Relaxed structures: Mo3S3SeTe2

In Mo3S3SeTe2, every Mo atom was replaced by Ti or Re. Each began in the structure of Mo3S3SeTe2, and the atoms and the lattice relaxed within its symmetry.

Mo3S3SeTe2 (Cm), relaxed in r2SCAN+D3(BJ) (VASP):
{"group": "Cm", "cell": {"a": 5.725, "b": 9.896, "c": 6.852, "beta": 104.31}, "sites": [["Mo", "2a", 0.1732, 0.5, 0.0092], ["Mo", "4b", 0.1683, 0.1645, 0.0116], ["S", "2a", 0.4377, 0.5, 0.7879], ["S", "4b", 0.0691, 0.3339, 0.2304], ["Se", "2a", 0.0767, 0, 0.2688], ["Te", "4b", 0.4177, 0.1678, 0.7221]]}

Mo3S3SeTe2 (Cm), relaxed in rev-vdW-DF2 (VASP):
{"group": "Cm", "cell": {"a": 5.725, "b": 9.894, "c": 6.849, "beta": 104.26}, "sites": [["Mo", "2a", 0.1729, 0.5, 0.0092], ["Mo", "4b", 0.1686, 0.1646, 0.0118], ["S", "2a", 0.4373, 0.5, 0.7857], ["S", "4b", 0.0698, 0.3339, 0.2329], ["Se", "2a", 0.0769, 0, 0.2715], ["Te", "4b", 0.4171, 0.1679, 0.7192]]}

Ti3S3SeTe2 (Cm), relaxed in rev-vdW-DF2 (VASP):
{"group": "Cm", "cell": {"a": 5.975, "b": 10.354, "c": 6.772, "beta": 103.18}, "sites": [["S", "2a", 0.0518, 0, 0.2011], ["S", "4b", 0.4419, 0.1663, 0.7818], ["Se", "2a", 0.4327, 0.5, 0.7277], ["Te", "4b", 0.073, 0.3311, 0.2846], ["Ti", "2a", 0.3262, 0, 0.9869], ["Ti", "4b", 0.3307, 0.3365, 0.9787]]}

Re3S3SeTe2 (Cm), spin-polarized, unstable to distortion according to a learned potential, relaxed in rev-vdW-DF2 (VASP):
{"group": "Cm", "cell": {"a": 5.574, "b": 10.339, "c": 6.79, "beta": 104.91}, "sites": [["Re", "2a", 0.3095, 0, 0.9878], ["Re", "4b", 0.3438, 0.3658, 0.9862], ["S", "2a", 0.0886, 0, 0.2404], ["S", "4b", 0.4257, 0.1775, 0.7894], ["Se", "2a", 0.4191, 0.5, 0.6999], ["Te", "4b", 0.0729, 0.3246, 0.2634]]}

Ti3S3SeTe2 (Cm), held on the lattice of Mo3S3SeTe2, relaxed in r2SCAN+D3(BJ) (VASP):
{"group": "Cm", "cell": {"a": 5.725, "b": 9.896, "c": 6.85, "beta": 104.31}, "sites": [["S", "2a", 0.4423, 0.5, 0.7983], ["S", "4b", 0.0666, 0.334, 0.2253], ["Se", "2a", 0.0743, 0, 0.2704], ["Te", "4b", 0.4187, 0.1699, 0.711], ["Ti", "2a", 0.1699, 0.5, 0.011], ["Ti", "4b", 0.1704, 0.1648, 0.0207]]}

Ti3S3SeTe2 (Cm), held on the lattice of Mo3S3SeTe2, relaxed in rev-vdW-DF2 (VASP):
{"group": "Cm", "cell": {"a": 5.725, "b": 9.894, "c": 6.848, "beta": 104.27}, "sites": [["S", "2a", 0.4425, 0.5, 0.7967], ["S", "4b", 0.0669, 0.3341, 0.2281], ["Se", "2a", 0.0745, 0, 0.274], ["Te", "4b", 0.4195, 0.1707, 0.7054], ["Ti", "2a", 0.1687, 0.5, 0.0119], ["Ti", "4b", 0.1697, 0.1647, 0.0222]]}
